Crystal record: Ir4PbGe3 (Pm)

This crystal was built from IrGe (Pnma) by replacing 25% of the Ge by Pb in an ordered pattern.

Method
VASP relaxed the cell in r2SCAN, with PBE PAW potentials (Ge_d, Ir, Pb_d), a 500 eV cutoff, Gaussian smearing of 0.1 eV. A copy was also relaxed with PBEsol (GPAW) and the machine-learned potential PET-OMAD-S.

Computing times, on virtual CPUs of a shared Intel Xeon server
Method | k-points | One run
r2SCAN (VASP) | 7×11×6 | not given
r2SCAN (GPAW) | 7×11×6 | 9.1 min on 8 CPUs
PBEsol (GPAW) | 7×11×6 | 3 min on 8 CPUs
r2SCAN-L (VASP) | 7×11×6 | not given
PET-OMAD-S | n/a | under 1 s on 1 CPU
One run is the wall time to compute the 8-atom cell from scratch, at fixed geometry with those k-points, plus any analysis of its bands, orbitals and charges, which differs between methods.

The density of states is a broadened average over interpolated bands, and can be 20% or more from the value at the Fermi level itself.

Structure
The crystal is monoclinic (Pm). Its primitive cell in extended XYZ format, in Å:
8
Lattice="5.6124 0 0.1113 0 3.727 0 0.1253 0 6.6007" pbc="T T T"
Pb 3.984 0.932 0.587
Ge 1.618 2.795 6.019
Ge 4.493 2.795 3.987
Ge 1.274 0.932 2.727
Ir 2.829 0.932 4.738
Ir 2.868 2.795 2.202
Ir 0.155 2.795 1.559
Ir 0.117 0.932 4.918

Stability
At 0 K, PET-OMAD-S finds a vibration that is very soft or unstable.

Properties
Formation energy (eV/atom): r2SCAN gives −0.162, PBEsol gives −0.127, PET-OMAD-S gives −0.121
Volume per atom (Å³): r2SCAN gives 17.25, PBEsol gives 16.88, PET-OMAD-S gives 16.74
Bulk modulus (GPa): PET-OMAD-S gives 151
Density of states within 0.4 eV of E_F (states/eV per atom): r2SCAN gives 0.40, PBEsol gives 0.46

It has no band gap in r2SCAN, and the states at the Fermi level are mainly Ir d.